Relaxed structures: Ge2SSe

Shear strain was applied to Ge2SSe between [100] and [001]. The strain is the decrease of the right angle between them, in hundredths of a radian. Indices refer to the conventional cell of the ordered crystal (Pmn21). Only the atoms relaxed in the strained cells.

Ge2SSe (Pmn21), +1.2% shear strain between [100] and [001], relaxed in rVV10:
{"group": "Pc", "cell": {"a": 3.834, "b": 10.989, "c": 5.861, "beta": 130.16}, "sites": [["Ge", "2a", 0.1356, 0.3789, 0.6359], ["Ge", "2a", 0.3788, 0.1291, 0.379], ["S", "2a", 0.9924, 0.4033, 0.996], ["Se", "2a", 0.4932, 0.1061, 0.989]]}

Ge2SSe (Pmn21), +2.4% shear strain between [100] and [001], relaxed in rVV10:
{"group": "Pc", "cell": {"a": 3.834, "b": 10.989, "c": 5.826, "beta": 129.76}, "sites": [["Ge", "2a", 0.1341, 0.3789, 0.636], ["Ge", "2a", 0.3797, 0.1291, 0.3789], ["S", "2a", 0.9879, 0.4033, 0.996], ["Se", "2a", 0.4984, 0.1061, 0.989]]}

Ge2SSe (Pmn21), +3.6% shear strain between [100] and [001], relaxed in rVV10:
{"group": "Pc", "cell": {"a": 3.834, "b": 10.989, "c": 5.791, "beta": 129.37}, "sites": [["Ge", "2a", 0.1333, 0.3789, 0.636], ["Ge", "2a", 0.3798, 0.1292, 0.3789], ["S", "2a", 0.984, 0.4034, 0.9961], ["Se", "2a", 0.5029, 0.106, 0.989]]}
